Relaxed structures: InAlGaAs3

Films of InAlGaAs3 with (110) faces were cut to different thicknesses. Each has the bulk's composition, and bare surfaces. Indices refer to the conventional cell of the ordered crystal (C2221). On the tetragonal axes of the simpler crystal in which Al and Ga aren't told apart, (110) is of the type {112}. The in-plane lattice was held at the bulk's, and all atoms relaxed.

The (110) surface of InAlGaAs3 (C2221), 5.5 Å film, relaxed in PBEsol:
12
Lattice="5.7982 0 0 0 9.1982 0 0 0 17.6246" pbc="T T F"
As 3.548 8.617 6.698
Al 1.611 4.642 6.922
As 1.838 7.047 7.44
Ga 5.463 8.05 8.143
As 3.395 3.624 8.182
In 2.989 1.041 8.77
In 0.09 3.524 8.855
As 0.496 0.941 9.442
Ga 2.563 5.713 9.481
As 4.737 6.716 10.185
Al 4.51 9.121 10.703
As 0.649 5.146 10.927

The (110) surface of InAlGaAs3 (C2221), 11.0 Å film, relaxed in PBEsol:
24
Lattice="5.7982 0 0 0 9.1982 0 0 0 23.1255" pbc="T T F"
As 3.707 8.386 6.594
Al 1.148 4.228 7.304
As 1.787 6.826 7.342
In 3.018 1.568 7.634
As 4.328 3.88 8.067
Ga 5.614 8.144 8.291
As 1.181 0.788 9.325
Ga 2.861 5.602 9.29
In 5.587 2.841 10.161
As 4.34 7.31 10.246
Al 2.79 9.096 11.009
As 1.327 4.753 11.077
As 4.226 1.638 12.049
Al 5.689 6.493 12.117
As 1.44 8.279 12.88
In 2.688 3.55 12.964
Ga 5.76 0.789 13.836
As 4.08 5.603 13.8
Ga 2.715 7.445 14.834
As 1.429 2.51 15.058
In 0.119 4.823 15.492
Al 4.047 2.163 15.821
As 4.686 8.763 15.784
As 0.808 7.203 16.532

The (110) surface of InAlGaAs3 (C2221), 16.5 Å film, relaxed in PBEsol:
36
Lattice="5.7982 0 0 0 9.1982 0 0 0 28.6265" pbc="T T F"
As 3.689 8.417 6.574
Al 1.155 4.22 7.284
As 1.775 6.83 7.371
In 2.906 1.685 7.516
As 4.436 3.898 8.052
Ga 5.591 8.184 8.303
As 1.254 0.759 9.348
Ga 2.943 5.627 9.257
In 5.654 2.807 10.14
As 4.367 7.33 10.278
As 1.412 4.735 11.01
Al 2.805 9.091 11.092
As 4.264 1.67 12.034
Al 5.796 6.462 12.067
In 2.825 3.652 12.915
As 1.427 8.251 12.968
Ga 5.751 0.832 13.834
As 4.28 5.618 13.823
As 1.381 2.599 14.803
Ga 2.852 7.385 14.792
In 5.724 4.564 15.712
As 4.326 9.164 15.658
Al 2.897 1.755 16.56
As 1.365 6.547 16.593
Al 5.705 8.324 17.534
As 4.311 3.482 17.617
As 1.468 0.887 18.349
In 2.755 5.41 18.487
As 4.153 7.458 19.279
Ga 0.044 2.589 19.37
Ga 2.692 0.033 20.324
As 1.537 4.319 20.574
In 0.007 6.531 21.111
As 4.674 1.387 21.255
Al 4.054 3.996 21.342
As 0.79 8.998 22.052
